Relaxed structures: B2NP

Hydrostatic pressure was applied to B2NP. The atoms and the lattice relaxed at each pressure.

B2NP (P3m1), unstable to distortion according to a learned potential, relaxed in PBE+D3(BJ) (VASP):
{"group": "P3m1", "cell": {"a": 2.686, "c": 18.872}, "sites": [["B", "1b", "1/3", "2/3", 0.3384], ["B", "1b", "1/3", "2/3", 0.6806], ["B", "1b", "1/3", "2/3", 0.9965], ["B", "1c", "2/3", "1/3", 0.1632], ["B", "1c", "2/3", "1/3", 0.5737], ["B", "1c", "2/3", "1/3", 0.8437], ["N", "1a", 0, 0, 0.1636], ["N", "1c", "2/3", "1/3", 0.3383], ["N", "1c", "2/3", "1/3", 0.655], ["P", "1a", 0, 0, 0.5139], ["P", "1a", 0, 0, 0.7884], ["P", "1c", "2/3", "1/3", 0.9445]]}

B2NP (P3m1), at 2 GPa, relaxed in PBE+D3(BJ) (VASP):
{"group": "P3m1", "cell": {"a": 2.677, "c": 18.32}, "sites": [["B", "1b", "1/3", "2/3", 0.0036], ["B", "1b", "1/3", "2/3", 0.3354], ["B", "1b", "1/3", "2/3", 0.6793], ["B", "1c", "2/3", "1/3", 0.1653], ["B", "1c", "2/3", "1/3", 0.5693], ["B", "1c", "2/3", "1/3", 0.8464], ["N", "1a", 0, 0, 0.1657], ["N", "1c", "2/3", "1/3", 0.3352], ["N", "1c", "2/3", "1/3", 0.6528], ["P", "1a", 0, 0, 0.5076], ["P", "1a", 0, 0, 0.7893], ["P", "1c", "2/3", "1/3", 0.9499]]}

B2NP (P3m1), at 4 GPa, relaxed in PBE+D3(BJ) (VASP):
{"group": "P3m1", "cell": {"a": 2.669, "c": 17.973}, "sites": [["B", "1b", "1/3", "2/3", 0.0079], ["B", "1b", "1/3", "2/3", 0.334], ["B", "1b", "1/3", "2/3", 0.6786], ["B", "1c", "2/3", "1/3", 0.1666], ["B", "1c", "2/3", "1/3", 0.5665], ["B", "1c", "2/3", "1/3", 0.8478], ["N", "1a", 0, 0, 0.1671], ["N", "1c", "2/3", "1/3", 0.3336], ["N", "1c", "2/3", "1/3", 0.6514], ["P", "1a", 0, 0, 0.5037], ["P", "1a", 0, 0, 0.7897], ["P", "1c", "2/3", "1/3", 0.9531]]}

B2NP (P3m1), at 6 GPa, relaxed in PBE+D3(BJ) (VASP):
{"group": "P3m1", "cell": {"a": 2.663, "c": 17.683}, "sites": [["B", "1b", "1/3", "2/3", 0.0113], ["B", "1b", "1/3", "2/3", 0.3326], ["B", "1b", "1/3", "2/3", 0.6782], ["B", "1c", "2/3", "1/3", 0.1673], ["B", "1c", "2/3", "1/3", 0.5644], ["B", "1c", "2/3", "1/3", 0.8492], ["N", "1a", 0, 0, 0.1677], ["N", "1c", "2/3", "1/3", 0.3321], ["N", "1c", "2/3", "1/3", 0.6505], ["P", "1a", 0, 0, 0.5006], ["P", "1a", 0, 0, 0.7902], ["P", "1c", "2/3", "1/3", 0.9559]]}
